Relaxed structures: Ca6Si2O

In Ca6Si2O, one Ca atom in 24 (site 1 of 3) was replaced by Ti, Sr or Hf. All runs used one cell of 36 atoms, in which the atoms and the lattice relaxed.

Ca6Si2O (P21/c), relaxed in r2SCAN:
{"group": "P2_1/c", "cell": {"a": 6.769, "b": 6.883, "c": 11.749, "beta": 125.12}, "sites": [["Ca", "4e", 0.1767, 0.0134, 0.2445], ["Ca", "4e", 0.238, 0.7159, 0.0353], ["Ca", "4e", 0.3202, 0.2034, 0.0363], ["O", "2a", 0, 0, 0], ["Si", "4e", 0.2598, 0.0408, 0.7503]]}

Ca6Si2O (P21/c), relaxed in LC-ωPBE:
{"group": "P2_1/c", "cell": {"a": 6.753, "b": 6.793, "c": 11.708, "beta": 125.19}, "sites": [["Ca", "4e", 0.1843, 0.0092, 0.2454], ["Ca", "4e", 0.2422, 0.7204, 0.0319], ["Ca", "4e", 0.312, 0.2107, 0.0326], ["O", "2a", 0, 0, 0], ["Si", "4e", 0.257, 0.0292, 0.7501]]}

Ti substituting for Ca (site 1 of 3) in Ca6Si2O (P21/c), 1 in 24, spin-polarized, relaxed in r2SCAN:
36
Lattice="6.732 6.8596 -0.0002 -6.7465 6.8729 -0.0105 -6.7154 -0.0007 9.5174" pbc="T T T"
Ca 1.437 1.954 0.246
Ca -4.863 5.445 0.349
Ca 1.905 5.427 0.279
Ca 1.351 8.788 0.342
Si 0.073 3.692 2.329
Ca -7.188 6.816 2.322
Ca -0.462 6.782 2.307
Si 3.3 7.126 2.369
Si -3.446 7.157 2.353
Ca -2.907 10.202 2.432
Si 0.059 10.574 2.401
Ca -2.9 3.323 2.466
Ca 1.985 5.363 4.404
Ca -5.312 8.895 4.387
Ca -4.73 5.383 4.462
Ca 1.475 8.905 4.463
O -3.369 10.279 4.757
O -3.373 3.439 4.869
Ca -8.204 4.855 5.092
Ca -2.015 8.328 5.069
Ca -1.48 4.838 5.177
Ca -8.781 8.368 5.218
Ti -3.887 3.689 7.042
Si -6.55 3.284 7.135
Si -10.05 6.488 7.146
Si -3.245 6.505 7.139
Si -6.804 9.995 7.135
Ca -3.877 10.373 7.075
Ca -6.224 6.875 7.176
Ca 0.495 6.971 7.184
Ca -8.667 8.311 9.045
Ca -8.153 11.797 9.118
Ca -8.115 4.939 9.182
Ca -1.885 8.263 9.182
O -6.707 0.016 9.498
O -6.732 6.862 9.493

Ti substituting for Ca (site 1 of 3) in Ca6Si2O (P21/c), 1 in 24, spin-polarized, relaxed in PBEsol:
36
Lattice="6.654 6.7924 0.005 -6.7039 6.8405 -0.0125 -6.6501 0.0188 9.4124" pbc="T T T"
Ca 1.426 1.952 0.242
Ca 1.861 5.38 0.308
Ca 1.31 8.733 0.336
Ca -4.835 5.422 0.353
Si 0.049 3.669 2.313
Ca -7.164 6.801 2.29
Ca -0.484 6.755 2.286
Si -3.436 7.131 2.324
Si 3.23 7.097 2.349
Ca -2.892 3.303 2.421
Ca -2.886 10.128 2.401
Si 0.05 10.508 2.38
Ca -5.292 8.848 4.336
Ca 1.971 5.312 4.355
Ca -4.719 5.375 4.385
Ca 1.419 8.831 4.423
O -3.355 10.207 4.706
O -3.385 3.419 4.94
Ca -8.127 4.828 5.04
Ca -2.039 8.253 5.042
Ca -1.441 4.796 5.106
Ca -8.725 8.325 5.173
Ti -3.882 3.765 6.911
Si -6.748 9.926 7.045
Ca -3.867 10.316 7.003
Si -6.454 3.286 7.058
Si -9.937 6.434 7.068
Si -3.236 6.363 7.058
Ca -6.187 6.842 7.095
Ca 0.519 6.911 7.108
Ca -8.612 8.288 8.924
Ca -8.094 11.714 8.999
Ca -8.058 4.929 9.087
Ca -1.885 8.203 9.057
O -6.639 0.043 9.386
O -6.681 6.838 9.393

Ti substituting for Ca (site 1 of 3) in Ca6Si2O (P21/c), 1 in 24, spin-polarized, relaxed in HSE06:
36
Lattice="6.7454 6.861 0.0014 -6.7649 6.8792 -0.0002 -6.7373 0.01 9.5474" pbc="T T T"
Ca 1.415 1.974 0.233
Ca 1.914 5.438 0.289
Ca 1.35 8.801 0.349
Ca -4.858 5.469 0.353
Si 0.068 3.701 2.345
Ca -7.185 6.82 2.336
Ca -0.472 6.793 2.32
Si 3.314 7.128 2.382
Si -3.47 7.156 2.39
Ca -2.938 10.213 2.436
Si 0.052 10.574 2.411
Ca -2.922 3.344 2.468
Ca 1.976 5.374 4.42
Ca -5.326 8.905 4.412
Ca -4.758 5.37 4.519
Ca 1.473 8.916 4.5
O -3.391 10.295 4.779
O -3.373 3.438 4.869
Ca -8.232 4.862 5.099
Ca -2.027 8.347 5.087
Ca -1.495 4.841 5.187
Ca -8.795 8.364 5.191
Ti -3.832 3.623 7.086
Ca -3.889 10.406 7.103
Si -6.6 3.286 7.153
Si -10.087 6.542 7.172
Si -3.268 6.523 7.174
Ca -6.27 6.916 7.21
Ca 0.467 6.979 7.21
Si -6.833 10.015 7.158
Ca -8.695 8.321 9.102
Ca -8.123 4.936 9.21
Ca -1.903 8.27 9.223
Ca -8.156 11.803 9.184
O -6.731 0.019 9.53
O -6.753 6.879 9.532

Ti substituting for Ca (site 1 of 3) in Ca6Si2O (P21/c), 1 in 24, spin-polarized, relaxed in LC-ωPBE:
36
Lattice="6.7217 6.7422 0.0015 -6.7329 6.752 0.0098 -6.7165 0.0129 9.4982" pbc="T T T"
Ca 1.465 1.894 0.165
Ca 1.86 5.279 0.249
Ca -4.878 5.309 0.325
Ca 1.424 8.605 0.317
Si 0.042 3.534 2.337
Ca -7.086 6.729 2.338
Ca -0.414 6.72 2.33
Si -3.425 6.919 2.393
Si 3.34 6.898 2.363
Ca -2.981 10.051 2.417
Si 0.029 10.275 2.409
Ca -2.975 3.322 2.451
Ca 1.897 5.241 4.415
Ca -5.239 8.671 4.441
Ca -4.809 5.213 4.561
Ca 1.522 8.683 4.554
O -3.35 3.369 4.821
O -3.377 10.118 4.764
Ca -8.245 4.846 5.02
Ca -1.93 8.26 5.033
Ca -1.531 4.824 5.095
Ca -8.662 8.259 5.097
Si -6.6 3.297 7.119
Ti -3.72 3.491 7.101
Si -3.289 6.525 7.134
Si -10.081 6.574 7.126
Si -6.798 9.95 7.133
Ca -3.827 10.217 7.08
Ca -6.306 6.778 7.171
Ca 0.386 6.79 7.164
Ca -8.605 8.231 9.122
Ca -8.159 4.895 9.215
Ca -1.851 8.204 9.225
Ca -8.198 11.645 9.208
O -6.711 0.017 9.483
O -6.729 6.763 9.488

Sr substituting for Ca (site 1 of 3) in Ca6Si2O (P21/c), 1 in 24, relaxed in r2SCAN:
36
Lattice="6.7857 6.9196 -0.0042 -6.7702 6.9045 0.0098 -6.7714 -0.0036 9.6721" pbc="T T T"
O 0.008 6.917 0.013
O 0.012 13.815 0.018
Ca 1.369 8.898 0.341
Ca 1.335 1.963 0.403
Ca -4.828 5.521 0.356
Ca 1.939 5.544 0.388
Ca -2.902 3.364 2.447
Si 0.087 3.769 2.443
Ca -7.239 6.783 2.375
Ca -0.458 6.811 2.371
Si -3.446 7.207 2.42
Si 3.334 7.217 2.419
Si 0.08 10.666 2.416
Ca -2.917 10.276 2.479
Ca 1.483 8.965 4.427
Ca -4.736 5.427 4.467
Ca 2.042 5.435 4.501
Ca -5.292 8.969 4.497
O -3.364 3.457 4.752
O -3.371 10.373 4.84
Ca -8.772 8.388 5.14
Ca -8.224 4.841 5.208
Ca -1.444 4.854 5.165
Ca -2.002 8.404 5.186
Sr -3.845 3.49 7.238
Si -3.33 6.659 7.249
Ca -3.812 10.453 7.206
Si -6.931 3.114 7.264
Si -10.078 6.634 7.258
Ca -6.317 7.035 7.315
Ca 0.463 6.995 7.31
Si -6.83 10.086 7.26
Ca -8.117 4.932 9.322
Ca -1.927 8.297 9.31
Ca -8.692 8.282 9.368
Ca -8.104 11.844 9.359

Sr substituting for Ca (site 1 of 3) in Ca6Si2O (P21/c), 1 in 24, relaxed in PBEsol:
36
Lattice="6.7174 6.8398 -0.0022 -6.7036 6.8264 0.0085 -6.7017 -0.0024 9.5904" pbc="T T T"
O 0.007 6.838 0.013
O 0.011 13.657 0.018
Ca -4.786 5.445 0.347
Ca 1.365 8.79 0.332
Ca 1.333 1.936 0.393
Ca 1.914 5.469 0.382
Ca -2.879 3.337 2.425
Si 0.089 3.717 2.426
Ca -7.16 6.717 2.356
Ca -0.447 6.745 2.353
Si -3.414 7.115 2.4
Si 3.298 7.124 2.402
Si 0.081 10.533 2.396
Ca -2.895 10.171 2.457
Ca -4.703 5.357 4.436
Ca 1.476 8.849 4.397
Ca 2.008 5.364 4.473
Ca -5.232 8.852 4.463
O -3.329 3.419 4.714
O -3.337 10.254 4.799
Ca -1.437 4.813 5.12
Ca -8.672 8.303 5.092
Ca -1.967 8.316 5.132
Ca -8.148 4.802 5.158
Ca -3.767 10.321 7.147
Si -6.863 3.09 7.201
Sr -3.809 3.449 7.178
Si -9.972 6.567 7.194
Si -3.292 6.594 7.186
Ca 0.456 6.905 7.249
Si -6.761 9.981 7.198
Ca -6.259 6.943 7.252
Ca -1.901 8.213 9.24
Ca -8.045 4.883 9.252
Ca -8.601 8.202 9.291
Ca -8.034 11.714 9.285

Sr substituting for Ca (site 1 of 3) in Ca6Si2O (P21/c), 1 in 24, relaxed in HSE06:
36
Lattice="6.7912 6.9448 -0.0051 -6.7764 6.9303 0.0099 -6.7779 -0.0039 9.6916" pbc="T T T"
O 0.007 6.942 0.013
O 0.011 13.866 0.017
Ca 1.363 8.937 0.345
Ca 1.331 1.978 0.404
Ca -4.827 5.549 0.362
Ca 1.947 5.572 0.391
Si 0.092 3.795 2.446
Ca -7.248 6.809 2.378
Ca -0.461 6.835 2.374
Si -3.456 7.247 2.425
Si 3.329 7.257 2.422
Si 0.087 10.719 2.42
Ca -2.905 3.376 2.456
Ca -2.917 10.312 2.485
Ca 1.475 9.007 4.432
Ca -4.734 5.454 4.474
Ca 2.051 5.462 4.505
Ca -5.306 9.012 4.5
O -3.368 3.47 4.764
O -3.375 10.412 4.849
Ca -8.224 4.849 5.222
Ca -1.438 4.862 5.179
Ca -8.79 8.411 5.154
Ca -2.014 8.426 5.199
Sr -3.852 3.508 7.246
Ca -3.821 10.494 7.219
Si -6.938 3.115 7.278
Si -10.081 6.646 7.273
Si -3.326 6.666 7.264
Ca 0.467 7.024 7.325
Ca -6.319 7.06 7.331
Si -6.845 10.108 7.274
Ca -8.118 4.943 9.34
Ca -1.936 8.319 9.325
Ca -8.707 8.304 9.381
Ca -8.106 11.88 9.375

Sr substituting for Ca (site 1 of 3) in Ca6Si2O (P21/c), 1 in 24, relaxed in LC-ωPBE:
36
Lattice="6.7688 6.8236 -0.006 -6.7594 6.8145 0.0098 -6.7588 -0.0019 9.6335" pbc="T T T"
O -6.761 6.81 0.021
O 0.004 6.822 0.012
Ca -4.849 5.4 0.317
Ca 1.414 8.746 0.308
Ca 1.39 1.912 0.367
Ca 1.905 5.417 0.351
Ca -2.949 3.349 2.431
Si 0.058 3.634 2.428
Ca -7.182 6.729 2.372
Ca -0.417 6.741 2.366
Si -3.423 7.033 2.411
Si 3.341 7.039 2.41
Si 0.06 10.449 2.402
Ca -2.954 10.168 2.465
Ca 1.496 8.798 4.443
Ca -4.783 5.328 4.479
Ca 1.984 5.329 4.514
Ca -5.261 8.802 4.512
O -3.365 3.411 4.738
O -3.37 10.233 4.818
Ca -1.472 4.836 5.108
Ca -8.715 8.306 5.089
Ca -1.956 8.316 5.137
Ca -8.239 4.827 5.157
Si -6.883 3.158 7.232
Sr -3.79 3.429 7.205
Si -10.076 6.614 7.231
Si -3.347 6.644 7.222
Si -6.803 10.028 7.232
Ca -3.769 10.28 7.184
Ca -6.352 6.913 7.278
Ca 0.422 6.878 7.271
Ca -8.156 4.894 9.313
Ca -1.897 8.236 9.304
Ca -8.652 8.224 9.367
Ca -8.144 11.716 9.354

Hf substituting for Ca (site 1 of 3) in Ca6Si2O (P21/c), 1 in 24, spin-polarized, relaxed in r2SCAN:
36
Lattice="6.6551 7.0826 0.0255 -6.7 7.1276 -0.0047 -6.6398 0.0369 9.5391" pbc="T T T"
O -0.021 7.152 0.026
Ca 1.32 2.132 0.315
Ca -4.731 5.755 0.365
Ca 1.224 9.182 0.404
Ca 1.933 5.789 0.467
Ca -2.813 3.4 2.349
Ca -0.598 6.96 2.321
Ca -7.167 7.059 2.304
Si -3.513 7.616 2.342
Si 0.086 3.979 2.393
Si 0.116 11.127 2.402
Si 3.23 7.561 2.46
Ca -2.823 10.529 2.476
Ca -4.648 5.723 4.34
Ca 2.053 5.589 4.419
Ca -5.32 9.341 4.394
Ca 1.332 9.273 4.399
O -3.317 10.658 4.773
Ca -8.027 4.958 5.137
O -3.489 3.569 5.151
Ca -2.089 8.545 5.183
Ca -1.403 4.899 5.277
Ca -8.801 8.65 5.308
Si -6.704 3.066 7.067
Hf -4.176 3.989 7.063
Ca -3.781 10.781 7.124
Si -3.192 6.533 7.193
Si -9.813 6.578 7.16
Ca 0.613 7.21 7.222
Ca -6.103 7.254 7.221
Si -6.684 10.253 7.162
Ca -8.664 8.562 9.023
Ca -7.828 5.054 9.1
Ca -1.907 8.434 9.132
Ca -7.985 12.139 9.095
O -6.615 0.041 9.5

Hf substituting for Ca (site 1 of 3) in Ca6Si2O (P21/c), 1 in 24, spin-polarized, relaxed in PBEsol (doubtful):
36
Lattice="6.6453 6.8502 0.0068 -6.7003 6.9034 -0.0027 -6.6497 0.0293 9.444" pbc="T T T"
Ca 1.384 1.989 0.307
Ca 1.277 8.838 0.343
Ca -4.801 5.519 0.383
Ca 1.865 5.46 0.379
Si 0.051 3.762 2.346
Ca -7.188 6.843 2.294
Ca -0.525 6.817 2.291
Ca -2.874 3.324 2.397
Si -3.461 7.245 2.367
Si 3.207 7.221 2.359
Ca -2.866 10.206 2.427
Si 0.061 10.644 2.384
Ca 1.993 5.391 4.343
Ca -5.306 8.961 4.349
Ca -4.73 5.441 4.356
Ca 1.386 8.91 4.396
O -3.361 10.319 4.736
O -3.382 3.43 4.98
Ca -1.391 4.834 5.096
Ca -8.11 4.85 5.076
Ca -2.08 8.324 5.119
Ca -8.705 8.372 5.164
Hf -3.852 3.746 6.981
Ca -3.918 10.476 7.029
Si -6.497 3.272 7.075
Si -3.216 6.344 7.096
Si -9.911 6.511 7.089
Ca -6.176 6.912 7.128
Ca 0.539 7.003 7.143
Si -6.802 9.972 7.06
Ca -8.622 8.344 8.965
Ca -8.042 11.793 9.042
Ca -8.024 4.957 9.098
Ca -1.919 8.252 9.055
O -6.634 0.058 9.422
O -6.674 6.906 9.434

Hf substituting for Ca (site 1 of 3) in Ca6Si2O (P21/c), 1 in 24, spin-polarized, relaxed in HSE06:
36
Lattice="6.6655 7.1284 0.0189 -6.7051 7.1686 0.0052 -6.6593 0.0366 9.5695" pbc="T T T"
O -0.016 7.206 0.031
Ca 1.309 2.151 0.33
Ca -4.727 5.799 0.379
Ca 1.218 9.249 0.412
Ca 1.945 5.843 0.475
Ca -2.785 3.406 2.308
Ca -0.608 6.997 2.325
Ca -7.186 7.091 2.317
Si 0.1 4.029 2.4
Si -3.526 7.681 2.353
Si 0.118 11.211 2.409
Si 3.229 7.63 2.463
Ca -2.826 10.592 2.493
Ca -4.652 5.773 4.345
Ca 2.062 5.638 4.423
Ca 1.329 9.344 4.401
Ca -5.337 9.411 4.409
O -3.319 10.721 4.79
O -3.519 3.578 5.22
Ca -8.027 4.975 5.171
Ca -2.093 8.586 5.199
Ca -1.41 4.916 5.307
Ca -8.824 8.689 5.343
Si -6.733 3.055 7.098
Hf -4.221 4.019 7.089
Ca -3.786 10.851 7.148
Si -9.82 6.601 7.191
Si -3.192 6.567 7.203
Ca 0.613 7.25 7.242
Si -6.69 10.302 7.192
Ca -6.107 7.315 7.252
Ca -7.831 5.079 9.112
Ca -1.922 8.467 9.137
Ca -8.692 8.601 9.054
Ca -7.997 12.198 9.122
O 0.03 7.166 9.548

Hf substituting for Ca (site 1 of 3) in Ca6Si2O (P21/c), 1 in 24, spin-polarized, relaxed in LC-ωPBE:
36
Lattice="6.6625 7.0309 0.0291 -6.6711 7.0414 0.0041 -6.6327 0.0279 9.5294" pbc="T T T"
O 0 7.107 0.041
Ca 1.343 2.087 0.304
Ca -4.7 5.65 0.34
Ca 1.271 9.107 0.405
Ca 1.958 5.748 0.463
Ca -2.821 3.373 2.319
Ca -0.546 6.878 2.329
Ca -7.108 6.994 2.323
Si -3.47 7.486 2.343
Si 0.078 3.88 2.388
Si 0.129 10.983 2.418
Si 3.255 7.46 2.475
Ca -2.822 10.431 2.474
Ca -4.659 5.668 4.344
Ca 2.03 5.526 4.445
Ca -5.276 9.217 4.421
Ca 1.36 9.154 4.419
O -3.281 10.539 4.765
Ca -8.005 4.929 5.118
Ca -2.014 8.459 5.126
O -3.512 3.557 5.202
Ca -1.421 4.876 5.285
Ca -8.732 8.552 5.309
Si -6.742 2.986 7.033
Hf -4.277 3.991 7.09
Ca -3.684 10.642 7.135
Si -9.787 6.525 7.159
Si -3.159 6.572 7.177
Ca 0.579 7.095 7.204
Ca -6.076 7.192 7.22
Si -6.601 10.214 7.171
Ca -8.614 8.469 9.038
Ca -7.78 4.978 9.07
Ca -7.972 12.03 9.107
Ca -1.875 8.384 9.156
O -13.277 7.068 9.5
